Relaxed structures: SiC

A uniaxial stress strained SiC along [110]. Positive strain is tensile. The atoms and the rest of the lattice relaxed, so that the only stress is the imposed one.

SiC (F-43m), -2% uniaxial strain along [110], relaxed in PBE+D3 (ABINIT) (doubtful):
{"group": "Imm2", "cell": {"a": 3.02, "b": 3.077, "c": 4.389}, "sites": [["C", "2a", 0, 0, 0.999], ["Si", "2b", 0, 0.5, 0.751]]}

SiC (F-43m), -2% uniaxial strain along [110], relaxed in r2SCAN (GPAW):
{"group": "Imm2", "cell": {"a": 3.024, "b": 3.082, "c": 4.393}, "sites": [["C", "2a", 0, 0, 0.9991], ["Si", "2b", 0, 0.5, 0.7509]]}

SiC (F-43m), -2% uniaxial strain along [110], relaxed in LDA (CP2K):
{"group": "Imm2", "cell": {"a": 2.993, "b": 3.05, "c": 4.35}, "sites": [["C", "2a", 0, 0, 0.0009], ["Si", "2b", 0, 0.5, 0.2491]]}

SiC (F-43m), -1% uniaxial strain along [110], relaxed in PBE+D3 (ABINIT) (doubtful):
{"group": "Imm2", "cell": {"a": 3.051, "b": 3.079, "c": 4.373}, "sites": [["C", "2a", 0, 0, 0.9995], ["Si", "2b", 0, 0.5, 0.7505]]}

SiC (F-43m), -1% uniaxial strain along [110], relaxed in r2SCAN (GPAW):
{"group": "Imm2", "cell": {"a": 3.055, "b": 3.084, "c": 4.378}, "sites": [["C", "2a", 0, 0, 0.0004], ["Si", "2b", 0, 0.5, 0.2496]]}

SiC (F-43m), -1% uniaxial strain along [110], relaxed in LDA (CP2K):
{"group": "Imm2", "cell": {"a": 3.024, "b": 3.052, "c": 4.335}, "sites": [["C", "2a", 0, 0, 0.9995], ["Si", "2b", 0, 0.5, 0.7505]]}

SiC (F-43m), +1% uniaxial strain along [110], relaxed in PBE+D3 (ABINIT) (doubtful):
{"group": "Imm2", "cell": {"a": 3.084, "b": 3.112, "c": 4.342}, "sites": [["C", "2a", 0, 0, 0.9995], ["Si", "2b", 0, 0.5, 0.7505]]}

SiC (F-43m), +1% uniaxial strain along [110], relaxed in r2SCAN (GPAW):
{"group": "Imm2", "cell": {"a": 3.087, "b": 3.116, "c": 4.348}, "sites": [["C", "2a", 0, 0, 0.9996], ["Si", "2b", 0, 0.5, 0.7504]]}

SiC (F-43m), +1% uniaxial strain along [110], relaxed in LDA (CP2K):
{"group": "Imm2", "cell": {"a": 3.056, "b": 3.085, "c": 4.304}, "sites": [["C", "2a", 0, 0, 0.9996], ["Si", "2b", 0, 0.5, 0.7504]]}

SiC (F-43m), +2% uniaxial strain along [110], relaxed in PBE+D3 (ABINIT) (doubtful):
{"group": "Imm2", "cell": {"a": 3.086, "b": 3.143, "c": 4.326}, "sites": [["C", "2a", 0, 0, 0.9991], ["Si", "2b", 0, 0.5, 0.7509]]}

SiC (F-43m), +2% uniaxial strain along [110], relaxed in r2SCAN (GPAW):
{"group": "Imm2", "cell": {"a": 3.089, "b": 3.147, "c": 4.333}, "sites": [["C", "2a", 0, 0, 0.9992], ["Si", "2b", 0, 0.5, 0.7508]]}

SiC (F-43m), +2% uniaxial strain along [110], relaxed in LDA (CP2K):
{"group": "Imm2", "cell": {"a": 3.058, "b": 3.115, "c": 4.288}, "sites": [["C", "2a", 0, 0, 0.9992], ["Si", "2b", 0, 0.5, 0.7508]]}

SiC (F-43m), +2% uniaxial strain along [110], other dimensions held, relaxed in PBE+D3 (ABINIT) (doubtful):
{"group": "Imm2", "cell": {"a": 3.081, "b": 3.143, "c": 4.358}, "sites": [["C", "2a", 0, 0, 0.9991], ["Si", "2b", 0, 0.5, 0.7509]]}

SiC (F-43m), +2% uniaxial strain along [110], other dimensions held, relaxed in r2SCAN (GPAW):
{"group": "Imm2", "cell": {"a": 3.085, "b": 3.147, "c": 4.364}, "sites": [["C", "2a", 0, 0, 0.9992], ["Si", "2b", 0, 0.5, 0.7508]]}

SiC (F-43m), +2% uniaxial strain along [110], other dimensions held, relaxed in LDA (CP2K):
{"group": "Imm2", "cell": {"a": 3.054, "b": 3.115, "c": 4.319}, "sites": [["C", "2a", 0, 0, 0.0009], ["Si", "2b", 0, 0.5, 0.2491]]}
